Relaxed structures: InAlBN3

One point defect at a time was put into InAlBN3: In-on-Al antisite (site 1 of 2); B-on-Al antisite (site 2 of 2). The perfect cell has 36 atoms. Its lattice was held, and the atoms relaxed.

A neutral In-on-Al antisite (site 1 of 2) in InAlBN3 (Cm), 36-atom cell, relaxed in PBEsol (VASP):
36
Lattice="6.2712 -4.3776 -0.3252 6.2712 4.3776 -0.3252 -2.4302 0 7.4449" pbc="T T T"
Al 9.38 -1.485 -0.105
In 9.446 1.459 -0.002
Al 3.109 0.026 0.22
In 6.652 -2.918 0.289
In 6.496 -0.03 0.336
In 6.496 2.948 0.336
N 7.91 -1.432 1.083
N 7.664 1.459 1.224
N 4.608 -0.023 1.321
N 4.608 2.942 1.321
N 1.639 -0.028 1.408
N 4.901 -2.918 1.478
In 10.964 -0.029 2.543
In 4.696 1.459 2.78
Al 8.068 -1.458 2.911
In 4.692 -1.43 2.868
Al 8.012 1.459 2.999
Al 1.797 -0.001 3.236
N 9.032 0.003 3.513
N 2.76 -1.463 3.839
N 2.782 1.459 3.818
N 6.484 -1.462 4.059
N 6.425 1.459 4.106
N 0.213 0.003 4.384
B 6.56 -2.918 4.869
B 6.544 -0.03 4.853
B 9.491 -0.007 4.914
B 6.544 2.948 4.853
B 3.219 -1.452 5.239
B 3.242 1.459 5.22
N 3.467 -2.918 5.789
N 3.494 0.003 5.772
N 3.494 2.916 5.772
N 6.836 -0.114 6.174
N 0.565 -1.345 6.5
N 0.511 1.459 6.548

A neutral B-on-Al antisite (site 2 of 2) in InAlBN3 (Cm), 36-atom cell, relaxed in PBEsol (VASP):
36
Lattice="6.2712 -4.3776 -0.3252 6.2712 4.3776 -0.3252 -2.4302 0 7.4449" pbc="T T T"
Al 9.396 -1.463 -0.079
Al 9.417 1.459 -0.005
Al 3.125 0.003 0.246
In 6.577 -2.918 0.302
In 6.621 0.027 0.295
In 6.621 2.891 0.295
N 7.872 -1.454 1.096
N 4.706 -2.918 1.34
N 4.691 0.01 1.295
N 4.691 2.909 1.295
N 1.6 -0.005 1.421
N 8.015 1.459 1.355
In 11.016 -0.021 2.474
In 4.745 -1.438 2.799
In 4.724 1.459 2.806
B 8.486 1.459 2.763
Al 8.016 -1.395 2.936
Al 1.745 -0.065 3.261
N 8.964 0.169 3.428
N 2.693 -1.628 3.754
N 2.72 1.459 3.78
N 6.447 -1.444 4.127
N 6.269 1.459 4.258
N 0.176 -0.015 4.453
B 6.538 -2.918 4.909
B 9.467 0.071 4.85
B 6.459 0.105 4.968
B 6.459 2.813 4.968
B 3.196 -1.53 5.175
B 3.2 1.459 5.167
N 3.458 -0.027 5.709
N 3.458 2.946 5.709
N 3.474 -2.918 5.759
N 6.748 0.021 6.325
N 0.536 1.459 6.585
N 0.477 -1.481 6.651
